Computed properties of Sn4S3Se5 (P3m1)

Sn4S3Se5 was derived from Mo4S3Se5 (P3m1; itself made from MoSe2 by substitution) by replacing Mo by Sn.

Method
We optimised the atoms and lattice with plane-wave PBE+D3(BJ) in GPAW, keeping the symmetry. We then ran r2SCAN+rVV10 (VASP) on the result.

Computing times, on virtual CPUs of a shared server
Method | k-points | One run
PBE+D3(BJ) (GPAW) | 12×12×1 | 2 min on 6 CPUs
r2SCAN+rVV10 (VASP) | 12×12×1 | not given
One run is the wall time to compute the 12-atom cell from scratch, at fixed geometry with those k-points, plus any analysis of its bands, orbitals and charges, which differs between methods.

The cell's proportions changed by 28% as it relaxed. A machine-learned potential finds that this structure, once disturbed, distorts and gains at least 225 meV per atom. The density of states is a broadened average over interpolated bands, and can be 20% or more from the value at the Fermi level itself. The formation energy's elemental references include the S8 molecule.

Structure
The crystal is trigonal (P3m1). Its primitive cell in extended XYZ format, in Å:
12
Lattice="3.7476 0 0 -1.8738 -3.2455 0 0 0 -22.7244" pbc="T T T"
S 1.874 -1.082 -1.228
S 0 -2.164 -6.829
S 1.874 -1.082 -4.463
Se 1.874 -1.082 -12.397
Se 0 -2.164 -18.214
Se 1.874 -1.082 -15.912
Se 0 -2.164 -21.704
Se 0 -2.164 -10.195
Sn 0 -2.164 -14.166
Sn 1.874 -1.082 -19.977
Sn 0 -2.164 -2.875
Sn 1.874 -1.082 -8.388

Properties
Property | Method and value
Formation energy (eV/atom) | PBE+D3(BJ) gives −0.203
Volume per atom (Å³) | PBE+D3(BJ) gives 23.03
Density of states within 0.4 eV of E_F (states/eV per atom) | PBE+D3(BJ) gives 0.39, r2SCAN+rVV10 gives 0.35

It has no band gap in PBE+D3(BJ), and the states at the Fermi level are mainly Se p and S p. With 15×15×2 k-points in place of 12×12×1, PBE+D3(BJ) gives a density of states within 0.4 eV of E_F of 0.43 states/eV per atom.

Stability
At 0 K, local-orbital LDA in the program SIESTA finds it unstable, with imaginary vibration at the zone centre (down to 39i cm⁻¹).